Computed properties of BaZnGaSn2 (I-4m2)

BaZnGaSn2 was derived from BaMgGaSn2 (I-4m2) by replacing Mg by Zn.

PBEsol: plane-wave DFT (our DFT code), gave the structure
PET-MAD-S 1.6: machine-learned potential, relaxed for itself

Computing times, on virtual CPUs of a shared AMD EPYC server
Method | k-points | One run
PBEsol (our DFT code) | 9×9×9 | 58 s on 1 CPU
r2SCAN (our DFT code) | 9×9×9 | 88 s on 1 CPU
SCAN+rVV10 (VASP) | 9×9×9 | not given
HSE06 (our DFT code) | 7×7×7 | 64 s on 4 CPUs
PET-MAD-S 1.6 | n/a | under 1 s on 1 CPU
One run is the wall time to compute the 5-atom cell from scratch, at fixed geometry with those k-points, plus any analysis of its bands, orbitals and charges, which differs between methods.

The cell's proportions changed by 25% as it relaxed. The plasma energy is the unscreened one, from the bands' slopes on the Fermi surface, which was sampled on a fine grid of its own, and not on the k-mesh. It is not the plasmon's energy, which is shifted by transitions between bands. Among metals that have been measured, Drude fits to optical data mostly come within 10% of such values for simple and noble metals. They are up to about 40% lower for transition metals and their compounds, and lower still for strongly correlated ones. The mean over directions is a root mean square, and can be far from the value in any one direction: here the values in the basal plane and along c differ by a factor of up to 2.5. The resistivity is only the part that phonons cause in a perfect, ordered crystal, by the Boltzmann equation with harmonic phonons and no thermal expansion. In tests, half of 74 compounds measured 1.1 to 2 times r2SCAN's value, or 1.2 to 2.1 times PBEsol's, in part from their defects. A quarter measured more, carbides often several times as much, and a few about a third less than was computed. The mean over directions is the inverse of the mean conductivity, and is near a polycrystal's value.

The crystal is tetragonal (I-4m2). Its primitive cell in JSON:
{"lattice_angstrom": [[-4.9372, 0.0, 0.0], [0.0, 4.9372, 0.0], [2.4686, -2.4686, -5.3459]], "species": ["Zn", "Ga", "Sn", "Sn", "Ba"], "fractional": [[0.25, 0.75, 0.5], [0.75, 0.25, 0.5], [0.6336, 0.6336, 0.2673], [0.3664, 0.3664, 0.7327], [0.0, 0.0, 0.0]]}

Property | Method and value
Formation energy (eV/atom) | PBEsol gives −0.414, PET-MAD-S 1.6 gives −0.438
Volume per atom (Å³) | PBEsol gives 26.06, PET-MAD-S 1.6 gives 26.92
Resistivity from phonons at 300 K (mean over directions), in μΩ cm | PBEsol gives 32.4
Drude plasma energy (mean over directions), in eV | PBEsol gives 4.13

It has no band gap in PBEsol. It has none in HSE06 either.

At 0 K, PBEsol finds no imaginary vibration in a supercell of 135 atoms.